Relaxed structures: Cu2CdSnTe4

In Cu2CdSnTe4, one Cd atom in 4 was replaced by As, Se or Pt. All runs used one cell of 32 atoms, in which the atoms and the lattice relaxed.

Cu2CdSnTe4 (I-42m), relaxed in B3LYP:
{"group": "I-42m", "cell": {"a": 6.395, "c": 12.633}, "sites": [["Cd", "2a", 0, 0, 0], ["Cu", "4d", 0, 0.5, 0.25], ["Sn", "2b", 0, 0, 0.5], ["Te", "8i", 0.2456, 0.2456, 0.6384]]}

As substituting for Cd in Cu2CdSnTe4 (I-42m), 1 in 4, relaxed in r2SCAN:
{"group": "I-4m2", "cell": {"a": 8.879, "c": 24.693}, "sites": [["As", "2a", 0, 0, 0], ["Cd", "2b", 0, 0, 0.5], ["Cd", "2c", 0, 0.5, 0.25], ["Cd", "2d", 0, 0.5, 0.75], ["Cu", "16j", 0.248, 0.2496, 0.8748], ["Sn", "4e", 0, 0, 0.2522], ["Sn", "4f", 0, 0.5, 0.5006], ["Te", "8i", 0, 0.2466, 0.82], ["Te", "8i", 0, 0.2499, 0.0713], ["Te", "8i", 0, 0.2515, 0.5714], ["Te", "8i", 0, 0.2526, 0.3226]]}

As substituting for Cd in Cu2CdSnTe4 (I-42m), 1 in 4, relaxed in PBEsol:
{"group": "I-4m2", "cell": {"a": 8.787, "c": 24.517}, "sites": [["As", "2a", 0, 0, 0], ["Cd", "2b", 0, 0, 0.5], ["Cd", "2c", 0, 0.5, 0.25], ["Cd", "2d", 0, 0.5, 0.75], ["Cu", "16j", 0.2478, 0.2504, 0.8747], ["Sn", "4e", 0, 0, 0.2525], ["Sn", "4f", 0, 0.5, 0.5004], ["Te", "8i", 0, 0.2482, 0.8206], ["Te", "8i", 0, 0.2485, 0.0725], ["Te", "8i", 0, 0.2497, 0.5719], ["Te", "8i", 0, 0.255, 0.3234]]}

As substituting for Cd in Cu2CdSnTe4 (I-42m), 1 in 4, relaxed in HSE06:
{"group": "I-4m2", "cell": {"a": 8.945, "c": 24.523}, "sites": [["As", "2a", 0, 0, 0], ["Cd", "2b", 0, 0, 0.5], ["Cd", "2c", 0, 0.5, 0.25], ["Cd", "2d", 0, 0.5, 0.75], ["Cu", "16j", 0.2476, 0.2489, 0.875], ["Sn", "4e", 0, 0, 0.2523], ["Sn", "4f", 0, 0.5, 0.5012], ["Te", "8i", 0, 0.2444, 0.819], ["Te", "8i", 0, 0.2504, 0.3217], ["Te", "8i", 0, 0.2514, 0.0686], ["Te", "8i", 0, 0.253, 0.5706]]}

Se substituting for Cd in Cu2CdSnTe4 (I-42m), 1 in 4, relaxed in r2SCAN:
32
Lattice="6.2682 6.2682 0 -6.2827 6.2827 0.0634 -6.3385 0.0703 12.3917" pbc="T T T"
Cd 0.008 6.251 0.034
Se -0.505 0.496 0.483
Te -1.616 4.678 1.745
Te 1.582 7.876 1.745
Te -4.659 8 1.918
Te -1.74 10.918 1.918
Cu -3.152 6.275 3.089
Cu -0.015 9.411 3.089
Cu -0.036 3.201 3.172
Cu 3.058 6.296 3.172
Te -4.718 4.71 4.437
Te -1.611 7.871 4.434
Te -1.537 1.528 4.455
Te 1.48 4.779 4.513
Cd -3.137 3.129 6.186
Sn -6.243 6.235 6.247
Sn -0.076 6.336 6.237
Cd -3.174 9.434 6.233
Te -4.746 1.593 7.959
Te -7.871 4.738 7.999
Te -1.601 4.738 7.959
Te -4.746 7.862 7.999
Cu -6.3 3.164 9.311
Cu -9.461 6.266 9.335
Cu -3.172 6.291 9.311
Cu -6.275 9.453 9.335
Te -7.889 7.88 10.62
Te -1.674 7.933 10.649
Te -4.807 11.066 10.649
Te -4.739 4.73 10.667
Sn -3.283 9.542 12.332
Sn -9.428 9.42 12.397

Se substituting for Cd in Cu2CdSnTe4 (I-42m), 1 in 4, relaxed in PBEsol:
32
Lattice="6.2034 6.2034 0 -6.2147 6.2147 0.0607 -6.2692 0.0658 12.2981" pbc="T T T"
Se -0.491 0.483 0.486
Te -1.59 4.637 1.742
Te 1.558 7.785 1.742
Te -4.625 7.908 1.933
Te -1.713 10.82 1.933
Cu -3.12 6.2 3.063
Cu -0.005 9.315 3.063
Cu -0.045 3.177 3.155
Cu 3.018 6.24 3.155
Te -1.525 1.517 4.404
Te -4.652 4.644 4.392
Te -1.605 7.8 4.365
Te 1.476 4.719 4.468
Cd -3.098 3.09 6.138
Sn -6.173 6.165 6.207
Sn -0.081 6.276 6.189
Cd -3.132 9.327 6.178
Te -4.679 1.582 7.913
Te -1.59 4.67 7.913
Te -7.804 4.668 7.956
Te -4.677 7.795 7.956
Cu -6.221 3.133 9.234
Cu -3.141 6.212 9.234
Cu -9.366 6.19 9.266
Cu -6.199 9.358 9.266
Te -7.783 7.775 10.506
Te -1.639 7.834 10.52
Te -4.692 4.684 10.572
Te -4.785 10.98 10.58
Sn -3.231 9.426 12.223
Cd -6.259 6.25 12.326
Sn -9.313 9.304 12.303

Se substituting for Cd in Cu2CdSnTe4 (I-42m), 1 in 4, relaxed in HSE06:
32
Lattice="6.3055 6.3055 0 -6.3177 6.3177 0.0683 -6.3799 0.0744 12.3603" pbc="T T T"
Cd 0.003 6.293 0.041
Se -0.495 0.486 0.492
Te -1.638 4.701 1.723
Te 1.596 7.935 1.723
Te -4.677 8.058 1.865
Te -1.761 10.974 1.865
Cu -3.172 6.311 3.09
Cu -0.014 9.469 3.09
Cu -0.039 3.22 3.157
Cu 3.077 6.336 3.157
Te -1.537 1.529 4.467
Te -4.765 4.757 4.457
Te 1.482 4.815 4.516
Te -1.61 7.907 4.46
Cd -3.159 3.15 6.17
Sn -6.285 6.276 6.236
Sn -0.071 6.368 6.216
Cd -3.196 9.493 6.227
Te -4.789 1.589 7.912
Te -1.598 4.78 7.912
Te -7.899 4.776 7.958
Te -4.784 7.89 7.958
Cu -6.332 3.175 9.294
Cu -9.511 6.309 9.31
Cu -3.183 6.323 9.294
Cu -6.318 9.502 9.31
Te -7.958 7.949 10.631
Te -4.804 11.101 10.627
Te -4.77 4.761 10.659
Te -1.688 7.985 10.707
Sn -3.314 9.611 12.322
Sn -9.5 9.491 12.357

Se substituting for Cd in Cu2CdSnTe4 (I-42m), 1 in 4, relaxed in B3LYP:
32
Lattice="6.4275 6.4275 0 -6.4401 6.4401 0.0707 -6.5044 0.0769 12.6213" pbc="T T T"
Cd 0 6.419 0.043
Se -0.483 0.474 0.464
Te -1.674 4.801 1.753
Te 1.617 8.092 1.753
Te -4.776 8.209 1.886
Te -1.79 11.195 1.886
Cu -0.043 3.286 3.225
Cu -3.236 6.438 3.163
Cu 3.133 6.462 3.225
Cu -0.019 9.655 3.163
Te -1.581 1.572 4.578
Te -4.864 4.856 4.566
Te 1.515 4.904 4.62
Te -1.638 8.056 4.577
Cd -3.232 3.223 6.311
Sn -0.066 6.485 6.346
Sn -6.417 6.408 6.36
Cd -3.256 9.675 6.366
Te -4.884 1.614 8.07
Te -8.048 4.875 8.109
Te -1.623 4.875 8.07
Te -4.883 8.039 8.109
Cu -6.445 3.248 9.476
Cu -9.69 6.43 9.515
Cu -3.257 6.437 9.476
Cu -6.439 9.681 9.515
Te -4.86 11.279 10.834
Te -4.862 4.853 10.901
Te -8.12 8.111 10.88
Te -1.723 8.142 10.956
Sn -9.692 9.683 12.631
Sn -3.377 9.795 12.596

Pt substituting for Cd in Cu2CdSnTe4 (I-42m), 1 in 4, relaxed in r2SCAN:
{"group": "I-4m2", "cell": {"a": 8.776, "c": 24.669}, "sites": [["Cd", "2b", 0, 0, 0.5], ["Cd", "2c", 0, 0.5, 0.25], ["Cd", "2d", 0, 0.5, 0.75], ["Cu", "16j", 0.2442, 0.2472, 0.1231], ["Pt", "2a", 0, 0, 0], ["Sn", "4e", 0, 0, 0.2526], ["Sn", "4f", 0, 0.5, 0.0023], ["Te", "8i", 0, 0.2325, 0.0661], ["Te", "8i", 0, 0.2462, 0.8204], ["Te", "8i", 0, 0.2525, 0.3236], ["Te", "8i", 0, 0.2546, 0.5702]]}

Pt substituting for Cd in Cu2CdSnTe4 (I-42m), 1 in 4, relaxed in PBEsol:
{"group": "I-4m2", "cell": {"a": 8.699, "c": 24.45}, "sites": [["Cd", "2b", 0, 0, 0.5], ["Cd", "2c", 0, 0.5, 0.25], ["Cd", "2d", 0, 0.5, 0.75], ["Cu", "16j", 0.245, 0.2473, 0.1232], ["Pt", "2a", 0, 0, 0], ["Sn", "4e", 0, 0, 0.2526], ["Sn", "4f", 0, 0.5, 0.0027], ["Te", "8i", 0, 0.2309, 0.067], ["Te", "8i", 0, 0.248, 0.8211], ["Te", "8i", 0, 0.2532, 0.5707], ["Te", "8i", 0, 0.2543, 0.3243]]}

Pt substituting for Cd in Cu2CdSnTe4 (I-42m), 1 in 4, relaxed in HSE06:
{"group": "I-4m2", "cell": {"a": 8.797, "c": 24.711}, "sites": [["Cd", "2b", 0, 0, 0.5], ["Cd", "2c", 0, 0.5, 0.25], ["Cd", "2d", 0, 0.5, 0.75], ["Cu", "16j", 0.2448, 0.2475, 0.1233], ["Pt", "2a", 0, 0, 0], ["Sn", "4e", 0, 0, 0.2524], ["Sn", "4f", 0, 0.5, 0.0025], ["Te", "8i", 0, 0.2328, 0.0654], ["Te", "8i", 0, 0.2446, 0.8191], ["Te", "8i", 0, 0.2505, 0.3222], ["Te", "8i", 0, 0.2562, 0.5693]]}
